Relaxed structures: TiPdNiSn

Films of TiPdNiSn with (110) faces were cut to different thicknesses. Each has the bulk's composition, and bare surfaces. The in-plane lattice was held at the bulk's, and all atoms relaxed.

TiPdNiSn (F-43m), relaxed in PBEsol:
{"group": "F-43m", "cell": {"a": 6.227}, "sites": [["Ni", "4c", 0.25, 0.25, 0.25], ["Pd", "4d", 0.25, 0.25, 0.75], ["Sn", "4b", 0, 0, 0.5], ["Ti", "4a", 0, 0, 0]]}

TiPdNiSn (F-43m), relaxed in r2SCAN+rVV10:
{"group": "F-43m", "cell": {"a": 6.239}, "sites": [["Ni", "4c", 0.25, 0.25, 0.25], ["Pd", "4d", 0.25, 0.25, 0.75], ["Sn", "4b", 0, 0, 0.5], ["Ti", "4a", 0, 0, 0]]}

The (110) surface of TiPdNiSn (F-43m), 4.4 Å film, relaxed in r2SCAN:
8
Lattice="6.2609 0 0 0 4.4272 0 0 0 15.2018" pbc="T T F"
Sn 6.16 2.214 6.264
Pd 1.722 0 6.49
Ni 4.563 0 6.844
Ti 3.207 2.214 6.756
Ti 0.077 0 8.446
Ni 1.432 2.214 8.358
Pd 4.852 2.214 8.712
Sn 3.03 0 8.937

The (110) surface of TiPdNiSn (F-43m), 4.4 Å film, relaxed in PBEsol:
8
Lattice="6.2273 0 0 0 4.4034 0 0 0 15.2018" pbc="T T F"
Sn 6.139 2.202 6.264
Pd 1.705 0 6.509
Ni 4.541 0 6.828
Ti 3.183 2.202 6.754
Ti 0.07 0 8.448
Ni 1.427 2.202 8.374
Pd 4.819 2.202 8.693
Sn 3.026 0 8.938

The (110) surface of TiPdNiSn (F-43m), 4.4 Å film, relaxed in r2SCAN+rVV10:
8
Lattice="6.2391 0 0 0 4.4117 0 0 0 15.2018" pbc="T T F"
Sn 6.146 2.206 6.265
Pd 1.705 0 6.504
Ti 3.191 2.206 6.731
Ni 4.556 0 6.837
Ni 1.437 2.206 8.365
Ti 0.072 0 8.471
Pd 4.824 2.206 8.698
Sn 3.026 0 8.937

The (110) surface of TiPdNiSn (F-43m), 6.6 Å film, relaxed in r2SCAN:
12
Lattice="6.2609 0 0 0 4.4272 0 0 0 17.4036" pbc="T T F"
Sn 6.199 2.214 6.295
Pd 1.647 0 6.469
Ti 3.105 2.214 6.65
Ni 4.66 0 6.73
Ti 0.056 0 8.702
Sn 3.079 0 8.702
Ni 1.5 2.214 8.702
Pd 4.841 2.214 8.702
Ni 4.66 0 10.673
Ti 3.105 2.214 10.754
Pd 1.647 0 10.935
Sn 6.199 2.214 11.108

The (110) surface of TiPdNiSn (F-43m), 6.6 Å film, relaxed in PBEsol:
12
Lattice="6.2273 0 0 0 4.4034 0 0 0 17.4036" pbc="T T F"
Sn 6.172 2.202 6.303
Pd 1.631 0 6.483
Ni 4.64 0 6.73
Ti 3.089 2.202 6.664
Ti 0.056 0 8.702
Sn 3.066 0 8.702
Ni 1.478 2.202 8.702
Pd 4.815 2.202 8.702
Ni 4.64 0 10.673
Ti 3.089 2.202 10.74
Pd 1.631 0 10.921
Sn 6.172 2.202 11.1

The (110) surface of TiPdNiSn (F-43m), 6.6 Å film, relaxed in r2SCAN+rVV10:
12
Lattice="6.2391 0 0 0 4.4117 0 0 0 17.4036" pbc="T T F"
Sn 6.179 2.206 6.304
Pd 1.64 0 6.477
Ti 3.101 2.206 6.641
Ni 4.643 0 6.729
Ti 0.053 0 8.702
Sn 3.069 0 8.702
Ni 1.492 2.206 8.702
Pd 4.813 2.206 8.702
Ni 4.643 0 10.675
Ti 3.101 2.206 10.763
Pd 1.64 0 10.927
Sn 6.179 2.206 11.1

The (110) surface of TiPdNiSn (F-43m), 8.8 Å film, relaxed in r2SCAN:
16
Lattice="6.2609 0 0 0 4.4272 0 0 0 19.6054" pbc="T T F"
Sn 6.203 2.214 6.221
Ti 3.133 2.214 6.536
Pd 1.664 0 6.579
Ni 4.64 0 6.764
Ni 1.504 2.214 8.464
Pd 4.736 2.214 8.572
Ti 0.036 0 8.653
Sn 3.128 0 8.826
Sn 6.258 2.214 10.779
Pd 1.606 0 11.034
Ti 3.167 2.214 10.952
Ni 4.634 0 11.141
Ni 1.509 2.214 12.841
Pd 4.795 2.214 13.027
Ti 0.002 0 13.07
Sn 3.072 0 13.384

The (110) surface of TiPdNiSn (F-43m), 8.8 Å film, relaxed in PBEsol:
16
Lattice="6.2273 0 0 0 4.4034 0 0 0 19.6054" pbc="T T F"
Sn 6.173 2.202 6.229
Ti 3.114 2.202 6.549
Pd 1.645 0 6.603
Ni 4.617 0 6.775
Ni 1.497 2.202 8.464
Pd 4.712 2.202 8.566
Ti 0.037 0 8.675
Sn 3.113 0 8.839
Sn 0 2.202 10.766
Ti 3.151 2.202 10.931
Pd 1.599 0 11.04
Ni 4.611 0 11.141
Ni 1.504 2.202 12.83
Pd 4.759 2.202 13.002
Ti 0 0 13.056
Sn 3.059 0 13.377

The (110) surface of TiPdNiSn (F-43m), 8.8 Å film, relaxed in r2SCAN+rVV10:
16
Lattice="6.2391 0 0 0 4.4117 0 0 0 19.6054" pbc="T T F"
Sn 6.183 2.206 6.232
Ti 3.122 2.206 6.534
Pd 1.653 0 6.59
Ni 4.627 0 6.769
Ni 1.506 2.206 8.478
Pd 4.715 2.206 8.575
Ti 0.034 0 8.664
Sn 3.116 0 8.829
Sn 6.236 2.206 10.776
Ti 3.154 2.206 10.941
Pd 1.596 0 11.031
Ni 4.625 0 11.127
Ni 1.508 2.206 12.837
Pd 4.772 2.206 13.015
Ti 0.003 0 13.072
Sn 3.063 0 13.373

The (110) surface of TiPdNiSn (F-43m), 11.0 Å film, relaxed in r2SCAN:
20
Lattice="6.2609 0 0 0 4.4272 0 0 0 21.8073" pbc="T T F"
Sn 6.203 2.214 6.286
Pd 1.682 0 6.521
Ti 3.132 2.214 6.565
Ni 4.628 0 6.726
Ti 0.025 0 8.607
Ni 1.542 2.214 8.58
Pd 4.747 2.214 8.664
Sn 3.115 0 8.776
Pd 1.492 0 10.904
Ni 4.709 0 10.904
Ti 3.131 2.214 10.904
Sn 6.259 2.214 10.904
Sn 3.115 0 13.031
Pd 4.747 2.214 13.143
Ti 0.025 0 13.2
Ni 1.542 2.214 13.227
Ni 4.628 0 15.081
Ti 3.132 2.214 15.242
Pd 1.682 0 15.287
Sn 6.203 2.214 15.521

The (110) surface of TiPdNiSn (F-43m), 11.0 Å film, relaxed in PBEsol:
20
Lattice="6.2273 0 0 0 4.4034 0 0 0 21.8073" pbc="T T F"
Sn 6.172 2.202 6.304
Pd 1.667 0 6.554
Ti 3.115 2.202 6.588
Ni 4.599 0 6.74
Ti 0.025 0 8.622
Ni 1.524 2.202 8.584
Pd 4.722 2.202 8.673
Sn 3.103 0 8.798
Pd 1.478 0 10.904
Ni 4.711 0 10.904
Sn 0 2.202 10.904
Ti 3.116 2.202 10.904
Sn 3.103 0 13.009
Pd 4.722 2.202 13.134
Ti 0.025 0 13.185
Ni 1.524 2.202 13.224
Ni 4.599 0 15.067
Ti 3.115 2.202 15.219
Pd 1.667 0 15.253
Sn 6.172 2.202 15.503

The (110) surface of TiPdNiSn (F-43m), 11.0 Å film, relaxed in r2SCAN+rVV10:
20
Lattice="6.2391 0 0 0 4.4117 0 0 0 21.8073" pbc="T T F"
Sn 6.183 2.206 6.297
Pd 1.67 0 6.537
Ti 3.123 2.206 6.566
Ni 4.614 0 6.734
Ti 0.024 0 8.62
Ni 1.537 2.206 8.595
Pd 4.728 2.206 8.671
Sn 3.105 0 8.782
Pd 1.489 0 10.904
Ni 4.695 0 10.904
Ti 3.12 2.206 10.904
Sn 6.236 2.206 10.904
Sn 3.105 0 13.026
Pd 4.728 2.206 13.137
Ti 0.024 0 13.188
Ni 1.537 2.206 13.213
Ni 4.614 0 15.074
Ti 3.123 2.206 15.241
Pd 1.67 0 15.27
Sn 6.183 2.206 15.51
